Relaxed structures: Ni8Si

In Ni8Si, every Ni atom was replaced by Ru or Ir. Each began in the structure of Ni8Si, and the atoms and the lattice relaxed within its symmetry.

Ni8Si (I4/mmm), spin-polarized, relaxed in HSE06 (doubtful):
{"group": "I4/mmm", "cell": {"a": 7.454, "c": 3.525}, "sites": [["Ni", "8h", 0.1632, 0.1632, 0.5], ["Ni", "8i", 0, 0.333, 0], ["Si", "2a", 0, 0, 0]]}

Ni8Si (I4/mmm), spin-polarized, relaxed in HSEsol (doubtful):
{"group": "I4/mmm", "cell": {"a": 7.341, "c": 3.493}, "sites": [["Ni", "8h", 0.1633, 0.1633, 0.5], ["Ni", "8i", 0, 0.3331, 0], ["Si", "2a", 0, 0, 0]]}

Ru8Si (I4/mmm), relaxed in PBEsol:
{"group": "I4/mmm", "cell": {"a": 7.984, "c": 3.759}, "sites": [["Ru", "8h", 0.1706, 0.1706, 0.5], ["Ru", "8i", 0, 0.3379, 0], ["Si", "2a", 0, 0, 0]]}

Ru8Si (I4/mmm), relaxed in HSE06:
{"group": "I4/mmm", "cell": {"a": 7.966, "c": 3.757}, "sites": [["Ru", "8h", 0.1718, 0.1718, 0.5], ["Ru", "8i", 0, 0.3394, 0], ["Si", "2a", 0, 0, 0]]}

Ru8Si (I4/mmm), relaxed in HSEsol:
{"group": "I4/mmm", "cell": {"a": 7.917, "c": 3.734}, "sites": [["Ru", "8h", 0.1717, 0.1717, 0.5], ["Ru", "8i", 0, 0.3393, 0], ["Si", "2a", 0, 0, 0]]}

Ir8Si (I4/mmm), relaxed in PBEsol:
{"group": "I4/mmm", "cell": {"a": 8.063, "c": 3.85}, "sites": [["Ir", "8h", 0.1678, 0.1678, 0.5], ["Ir", "8i", 0, 0.3288, 0], ["Si", "2a", 0, 0, 0]]}

Ir8Si (I4/mmm), relaxed in HSE06:
{"group": "I4/mmm", "cell": {"a": 8.04, "c": 3.868}, "sites": [["Ir", "8h", 0.1707, 0.1707, 0.5], ["Ir", "8i", 0, 0.3246, 0], ["Si", "2a", 0, 0, 0]]}

Ir8Si (I4/mmm), relaxed in HSEsol:
{"group": "I4/mmm", "cell": {"a": 7.995, "c": 3.843}, "sites": [["Ir", "8h", 0.1704, 0.1704, 0.5], ["Ir", "8i", 0, 0.3251, 0], ["Si", "2a", 0, 0, 0]]}

Ir8Si (I4/mmm), held on the lattice of Ni8Si, relaxed in r2SCAN:
{"group": "I4/mmm", "cell": {"a": 7.343, "c": 3.491}, "sites": [["Ir", "8h", 0.1642, 0.1642, 0.5], ["Ir", "8i", 0, 0.3292, 0], ["Si", "2a", 0, 0, 0]]}

Ir8Si (I4/mmm), held on the lattice of Ni8Si, relaxed in PBEsol:
{"group": "I4/mmm", "cell": {"a": 7.316, "c": 3.48}, "sites": [["Ir", "8h", 0.1643, 0.1643, 0.5], ["Ir", "8i", 0, 0.3293, 0], ["Si", "2a", 0, 0, 0]]}

Ir8Si (I4/mmm), held on the lattice of Ni8Si, relaxed in HSE06:
{"group": "I4/mmm", "cell": {"a": 7.447, "c": 3.53}, "sites": [["Ir", "8h", 0.1646, 0.1646, 0.5], ["Ir", "8i", 0, 0.329, 0], ["Si", "2a", 0, 0, 0]]}

Ir8Si (I4/mmm), held on the lattice of Ni8Si, relaxed in HSEsol:
{"group": "I4/mmm", "cell": {"a": 7.34, "c": 3.494}, "sites": [["Ir", "8h", 0.1646, 0.1646, 0.5], ["Ir", "8i", 0, 0.3289, 0], ["Si", "2a", 0, 0, 0]]}
